Relaxed structures: CoCuAl

In CoCuAl, one Al atom in 8 was replaced by Cd or Pb. All runs used one cell of 24 atoms, in which the atoms and the lattice relaxed.

CoCuAl (F-43m), spin-polarized, relaxed in PBE (VASP):
{"group": "F-43m", "cell": {"a": 5.548}, "sites": [["Al", "4d", 0.25, 0.25, 0.75], ["Co", "4c", 0.25, 0.25, 0.25], ["Cu", "4b", 0, 0, 0.5]]}

Cd substituting for Al in CoCuAl (F-43m), 1 in 8, spin-polarized, relaxed in PBE (VASP):
{"group": "F-43m", "cell": {"a": 11.177}, "sites": [["Al", "4b", 0, 0, 0.5], ["Al", "24g", 0.0022, 0.25, 0.75], ["Cd", "4a", 0, 0, 0], ["Co", "4c", 0.25, 0.25, 0.25], ["Co", "4d", 0.25, 0.25, 0.75], ["Co", "24f", 0, 0, 0.2534], ["Cu", "16e", 0.1251, 0.1251, 0.6251], ["Cu", "16e", 0.1291, 0.1291, 0.1291]]}

Pb substituting for Al in CoCuAl (F-43m), 1 in 8, spin-polarized, relaxed in PBE (VASP):
{"group": "F-43m", "cell": {"a": 11.217}, "sites": [["Al", "4b", 0, 0, 0.5], ["Al", "24g", 0.0026, 0.25, 0.75], ["Co", "4c", 0.25, 0.25, 0.25], ["Co", "4d", 0.25, 0.25, 0.75], ["Co", "24f", 0, 0, 0.2552], ["Cu", "16e", 0.1252, 0.1252, 0.6252], ["Cu", "16e", 0.1305, 0.1305, 0.1305], ["Pb", "4a", 0, 0, 0]]}
